Relaxed structures: Ga7AlN8

The amount of Mg in Ga7AlN8 was varied, by putting it in place of one Ga atom (site 2 of 7) in cells of 64 and 16 atoms. In each cell the atoms and the lattice relaxed.

Ga7AlN8 (P3m1), relaxed in r2SCAN+rVV10 (our DFT code):
{"group": "P3m1", "cell": {"a": 3.167, "c": 20.606}, "sites": [["Al", "1a", 0, 0, 0.8745], ["Ga", "1a", 0, 0, 0.1234], ["Ga", "1a", 0, 0, 0.3747], ["Ga", "1a", 0, 0, 0.6261], ["Ga", "1c", "2/3", "1/3", 0.2491], ["Ga", "1c", "2/3", "1/3", 0.5004], ["Ga", "1c", "2/3", "1/3", 0.7519], ["Ga", "1c", "2/3", "1/3", 0.9978], ["N", "1a", 0, 0, 0.218], ["N", "1a", 0, 0, 0.4694], ["N", "1a", 0, 0, 0.7207], ["N", "1a", 0, 0, 0.9661], ["N", "1c", "2/3", "1/3", 0.0923], ["N", "1c", "2/3", "1/3", 0.3437], ["N", "1c", "2/3", "1/3", 0.595], ["N", "1c", "2/3", "1/3", 0.8468]]}

Ga7AlN8 (P3m1), relaxed in HSE06 (our DFT code):
{"group": "P3m1", "cell": {"a": 3.174, "c": 20.621}, "sites": [["Al", "1a", 0, 0, 0.8746], ["Ga", "1a", 0, 0, 0.1232], ["Ga", "1a", 0, 0, 0.3747], ["Ga", "1a", 0, 0, 0.6261], ["Ga", "1c", "2/3", "1/3", 0.2489], ["Ga", "1c", "2/3", "1/3", 0.5004], ["Ga", "1c", "2/3", "1/3", 0.752], ["Ga", "1c", "2/3", "1/3", 0.9975], ["N", "1a", 0, 0, 0.218], ["N", "1a", 0, 0, 0.4694], ["N", "1a", 0, 0, 0.7209], ["N", "1a", 0, 0, 0.9662], ["N", "1c", "2/3", "1/3", 0.0923], ["N", "1c", "2/3", "1/3", 0.3437], ["N", "1c", "2/3", "1/3", 0.5952], ["N", "1c", "2/3", "1/3", 0.847]]}

Ga7AlN8 (P3m1), relaxed in ωB97X (VASP):
{"group": "P3m1", "cell": {"a": 3.175, "c": 20.742}, "sites": [["Al", "1a", 0, 0, 0.8744], ["Ga", "1a", 0, 0, 0.1229], ["Ga", "1a", 0, 0, 0.3754], ["Ga", "1a", 0, 0, 0.6264], ["Ga", "1c", "2/3", "1/3", 0.2491], ["Ga", "1c", "2/3", "1/3", 0.501], ["Ga", "1c", "2/3", "1/3", 0.7518], ["Ga", "1c", "2/3", "1/3", 0.9972], ["N", "1a", 0, 0, 0.2177], ["N", "1a", 0, 0, 0.4699], ["N", "1a", 0, 0, 0.7207], ["N", "1a", 0, 0, 0.9656], ["N", "1c", "2/3", "1/3", 0.0917], ["N", "1c", "2/3", "1/3", 0.344], ["N", "1c", "2/3", "1/3", 0.5954], ["N", "1c", "2/3", "1/3", 0.8466]]}

Mg substituting for Ga (site 2 of 7) in Ga7AlN8 (P3m1), 3.57% Mg, relaxed in r2SCAN (our DFT code):
{"group": "P3m1", "cell": {"a": 6.35, "c": 20.698}, "sites": [["Al", "1c", "2/3", "1/3", 0.8739], ["Al", "3d", 0.1666, 0.3332, 0.8741], ["Ga", "1a", 0, 0, 0.5004], ["Ga", "1a", 0, 0, 0.7519], ["Ga", "1a", 0, 0, 0.9975], ["Ga", "1c", "2/3", "1/3", 0.123], ["Ga", "1c", "2/3", "1/3", 0.3749], ["Ga", "1c", "2/3", "1/3", 0.6266], ["Ga", "3d", 0.0002, 0.5001, 0.7519], ["Ga", "3d", 0.0026, 0.5013, 0.249], ["Ga", "3d", 0.1659, 0.3317, 0.3758], ["Ga", "3d", 0.1665, 0.333, 0.6263], ["Ga", "3d", 0.1677, 0.3354, 0.1234], ["Ga", "3d", 0.5, 0, 0.5012], ["Ga", "3d", 0.5002, 0.0004, 0.9969], ["Mg", "1a", 0, 0, 0.2503], ["N", "1a", 0, 0, 0.092], ["N", "1a", 0, 0, 0.3482], ["N", "1a", 0, 0, 0.5952], ["N", "1a", 0, 0, 0.8466], ["N", "1c", "2/3", "1/3", 0.2177], ["N", "1c", "2/3", "1/3", 0.4696], ["N", "1c", "2/3", "1/3", 0.721], ["N", "1c", "2/3", "1/3", 0.9652], ["N", "3d", 0.0002, 0.5001, 0.8466], ["N", "3d", 0.0004, 0.5002, 0.3438], ["N", "3d", 0.1665, 0.3331, 0.9656], ["N", "3d", 0.1666, 0.3333, 0.7208], ["N", "3d", 0.1674, 0.3349, 0.4705], ["N", "3d", 0.1725, 0.3449, 0.216], ["N", "3d", 0.5002, 0.0004, 0.5957], ["N", "3d", 0.5005, 0.001, 0.091]]}

Mg substituting for Ga (site 2 of 7) in Ga7AlN8 (P3m1), 3.57% Mg, relaxed in PBEsol (our DFT code):
{"group": "P3m1", "cell": {"a": 6.35, "c": 20.71}, "sites": [["Al", "1c", "2/3", "1/3", 0.8738], ["Al", "3d", 0.1666, 0.3332, 0.874], ["Ga", "1a", 0, 0, 0.5004], ["Ga", "1a", 0, 0, 0.7518], ["Ga", "1a", 0, 0, 0.9976], ["Ga", "1c", "2/3", "1/3", 0.1231], ["Ga", "1c", "2/3", "1/3", 0.375], ["Ga", "1c", "2/3", "1/3", 0.6267], ["Ga", "3d", 0.0002, 0.5001, 0.7518], ["Ga", "3d", 0.0025, 0.5012, 0.2491], ["Ga", "3d", 0.1659, 0.3318, 0.3759], ["Ga", "3d", 0.1665, 0.333, 0.6263], ["Ga", "3d", 0.1678, 0.3356, 0.1234], ["Ga", "3d", 0.5, 0.0001, 0.5013], ["Ga", "3d", 0.5002, 0.0005, 0.997], ["Mg", "1a", 0, 0, 0.2504], ["N", "1a", 0, 0, 0.092], ["N", "1a", 0, 0, 0.3483], ["N", "1a", 0, 0, 0.5952], ["N", "1a", 0, 0, 0.8465], ["N", "1c", "2/3", "1/3", 0.2177], ["N", "1c", "2/3", "1/3", 0.4696], ["N", "1c", "2/3", "1/3", 0.721], ["N", "1c", "2/3", "1/3", 0.9652], ["N", "3d", 0.0002, 0.5001, 0.8465], ["N", "3d", 0.0004, 0.5002, 0.3438], ["N", "3d", 0.1665, 0.3331, 0.9656], ["N", "3d", 0.1666, 0.3332, 0.7207], ["N", "3d", 0.1675, 0.335, 0.4705], ["N", "3d", 0.1726, 0.3452, 0.216], ["N", "3d", 0.5002, 0.0004, 0.5957], ["N", "3d", 0.5005, 0.001, 0.091]]}

Mg substituting for Ga (site 2 of 7) in Ga7AlN8 (P3m1), 3.57% Mg, relaxed in r2SCAN+rVV10 (our DFT code):
{"group": "P3m1", "cell": {"a": 6.337, "c": 20.659}, "sites": [["Al", "1c", "2/3", "1/3", 0.8739], ["Al", "3d", 0.1666, 0.3332, 0.8741], ["Ga", "1a", 0, 0, 0.5004], ["Ga", "1a", 0, 0, 0.7518], ["Ga", "1a", 0, 0, 0.9975], ["Ga", "1c", "2/3", "1/3", 0.1231], ["Ga", "1c", "2/3", "1/3", 0.3749], ["Ga", "1c", "2/3", "1/3", 0.6266], ["Ga", "3d", 0.0002, 0.5001, 0.7518], ["Ga", "3d", 0.0025, 0.5012, 0.2491], ["Ga", "3d", 0.1659, 0.3318, 0.3758], ["Ga", "3d", 0.1665, 0.333, 0.6263], ["Ga", "3d", 0.1677, 0.3354, 0.1235], ["Ga", "3d", 0.5, 0.0001, 0.5012], ["Ga", "3d", 0.5002, 0.0004, 0.997], ["Mg", "1a", 0, 0, 0.2503], ["N", "1a", 0, 0, 0.092], ["N", "1a", 0, 0, 0.3482], ["N", "1a", 0, 0, 0.5952], ["N", "1a", 0, 0, 0.8466], ["N", "1c", "2/3", "1/3", 0.2178], ["N", "1c", "2/3", "1/3", 0.4696], ["N", "1c", "2/3", "1/3", 0.721], ["N", "1c", "2/3", "1/3", 0.9652], ["N", "3d", 0.0002, 0.5001, 0.8466], ["N", "3d", 0.0004, 0.5002, 0.3438], ["N", "3d", 0.1665, 0.3331, 0.9656], ["N", "3d", 0.1666, 0.3333, 0.7207], ["N", "3d", 0.1674, 0.3349, 0.4705], ["N", "3d", 0.1724, 0.3448, 0.2161], ["N", "3d", 0.5002, 0.0004, 0.5956], ["N", "3d", 0.5005, 0.001, 0.0911]]}

Mg substituting for Ga (site 2 of 7) in Ga7AlN8 (P3m1), 3.57% Mg, relaxed in HSE06 (our DFT code):
{"group": "P3m1", "cell": {"a": 6.353, "c": 20.675}, "sites": [["Al", "1c", "2/3", "1/3", 0.8739], ["Al", "3d", 0.1666, 0.3332, 0.8741], ["Ga", "1a", 0, 0, 0.5004], ["Ga", "1a", 0, 0, 0.7518], ["Ga", "1a", 0, 0, 0.9972], ["Ga", "1c", "2/3", "1/3", 0.1228], ["Ga", "1c", "2/3", "1/3", 0.375], ["Ga", "1c", "2/3", "1/3", 0.6266], ["Ga", "3d", 0.0002, 0.5001, 0.7518], ["Ga", "3d", 0.0024, 0.5012, 0.2491], ["Ga", "3d", 0.1659, 0.3317, 0.3758], ["Ga", "3d", 0.1665, 0.333, 0.6263], ["Ga", "3d", 0.1677, 0.3354, 0.1231], ["Ga", "3d", 0.5, 0, 0.5012], ["Ga", "3d", 0.5002, 0.0004, 0.9966], ["Mg", "1a", 0, 0, 0.2504], ["N", "1a", 0, 0, 0.0919], ["N", "1a", 0, 0, 0.3484], ["N", "1a", 0, 0, 0.5954], ["N", "1a", 0, 0, 0.8467], ["N", "1c", "2/3", "1/3", 0.2177], ["N", "1c", "2/3", "1/3", 0.4697], ["N", "1c", "2/3", "1/3", 0.7212], ["N", "1c", "2/3", "1/3", 0.9653], ["N", "3d", 0.0002, 0.5001, 0.8467], ["N", "3d", 0.0003, 0.5002, 0.3438], ["N", "3d", 0.1665, 0.3331, 0.9656], ["N", "3d", 0.1666, 0.3333, 0.721], ["N", "3d", 0.1674, 0.3349, 0.4706], ["N", "3d", 0.1726, 0.3451, 0.2159], ["N", "3d", 0.5002, 0.0004, 0.5958], ["N", "3d", 0.5005, 0.001, 0.091]]}

Mg substituting for Ga (site 2 of 7) in Ga7AlN8 (P3m1), 14.3% Mg, spin-polarized, relaxed in r2SCAN (our DFT code):
16
Lattice="3.1749 0 0 -1.5875 2.7495 0 0 0 21.0057" pbc="T T T"
N 1.587 0.917 1.814
Ga 0 0 2.48
N 0 0 4.392
Mg 1.587 0.917 5.313
N 1.587 0.917 7.364
Ga 0 0 7.995
N 0 0 9.968
Ga 1.587 0.917 10.599
N 1.587 0.917 12.559
Ga 0 0 13.197
N 0 0 15.152
Ga 1.587 0.917 15.796
N 1.587 0.917 17.755
Al 0 0 18.326
N 0 0 20.216
Ga 1.587 0.917 20.872

Mg substituting for Ga (site 2 of 7) in Ga7AlN8 (P3m1), 14.3% Mg, spin-polarized, relaxed in PBEsol (our DFT code):
16
Lattice="3.1746 0 0 -1.5873 2.7493 0 0 0 21.0188" pbc="T T T"
N 1.587 0.916 1.815
Ga 0 0 2.499
N 0 0 4.397
Mg 1.587 0.916 5.307
N 1.587 0.916 7.37
Ga 0 0 7.998
N 0 0 9.974
Ga 1.587 0.916 10.605
N 1.587 0.916 12.565
Ga 0 0 13.204
N 0 0 15.159
Ga 1.587 0.916 15.804
N 1.587 0.916 17.761
Al 0 0 18.336
N 0 0 20.229
Ga 1.587 0.916 20.891

Mg substituting for Ga (site 2 of 7) in Ga7AlN8 (P3m1), 14.3% Mg, spin-polarized, relaxed in r2SCAN+rVV10 (our DFT code):
16
Lattice="3.1682 0 0 -1.5841 2.7437 0 0 0 20.9693" pbc="T T T"
N 1.584 0.915 1.811
Ga 0 0 2.477
N 0 0 4.386
Mg 1.584 0.915 5.306
N 1.584 0.915 7.352
Ga 0 0 7.982
N 0 0 9.951
Ga 1.584 0.915 10.581
N 1.584 0.915 12.536
Ga 0 0 13.174
N 0 0 15.124
Ga 1.584 0.915 15.768
N 1.584 0.915 17.723
Al 0 0 18.294
N 0 0 20.181
Ga 1.584 0.915 20.837

Mg substituting for Ga (site 2 of 7) in Ga7AlN8 (P3m1), 14.3% Mg, spin-polarized, relaxed in ωB97X (VASP):
16
Lattice="3.1695 0 0 -1.5847 2.7448 0 0 0 21.1326" pbc="T T T"
N 1.585 0.915 1.823
Ga 0 0 2.51
N 0 0 4.425
Mg 1.585 0.915 5.346
N 1.585 0.915 7.4
Ga 0 0 8.057
N 0 0 10.02
Ga 1.585 0.915 10.667
N 1.585 0.915 12.627
Ga 0 0 13.272
N 0 0 15.237
Ga 1.585 0.915 15.89
N 1.585 0.915 17.862
Al 0 0 18.442
N 0 0 20.338
Ga 1.585 0.915 20.993
